Cubic Sn3Pb from first principles

This crystal was derived from Pb (Fm-3m) by replacing 75% of the Pb by Sn in an ordered pattern.

VASP relaxed the cell in PBEsol, with PBE PAW potentials (Sn_d, Pb_d), a 450 eV cutoff, Gaussian smearing of 0.1 eV. A copy was also relaxed with the machine-learned potential PET-OMAD-S, LAK (VASP) and LDA (GPAW).

Computing times, on virtual CPUs of a shared Intel Xeon server
Method | k-points | One run
PBEsol (VASP) | 8×8×8 | not given
LDA (GPAW) | 8×8×8 | 1.8 min on 2 CPUs
LAK (VASP) | 8×8×8 | not given
PET-OMAD-S | n/a | under 1 s on 1 CPU
One run is the wall time to compute the 4-atom cell from scratch, at fixed geometry with those k-points, plus any analysis of its bands, orbitals and charges, which differs between methods.

PBEsol: This metal's shear constants change too much with the k-mesh or smearing to give. The density of states is a broadened average over interpolated bands, and can be 20% or more from the value at the Fermi level itself.

The crystal is cubic (Pm-3m). Its primitive cell in POSCAR format:
Sn3Pb
1.0
-4.7842 0 0
0 0 4.7842
0 4.7842 0
Sn Pb
3 1
Direct
0 0 0
0 0.5 0.5
0.5 0 0.5
0.5 0.5 0

At 0 K, PET-OMAD-S finds no imaginary vibration in a supercell of 32 atoms. Its PBEsol energy of mixing from Pb and Sn in the Fm-3m structure is +10 meV/atom.

Method | Formation energy (eV/atom) | Volume per atom (Å³) | Bulk modulus (GPa) | Density of states within 0.4 eV of E_F (states/eV per atom)
PBEsol | 0.000 | 27.38 | n/a | 0.47
PET-OMAD-S | 0.001 | 27.32 | 51 | n/a
LAK | 0.319 | 31.21 | 36 | 0.49
LDA | 0.031 | 26.55 | n/a | 0.46

It has no band gap in PBEsol. With 11×11×11 k-points in place of 8×8×8, PBEsol gives a density of states within 0.4 eV of E_F of 0.52 states/eV per atom.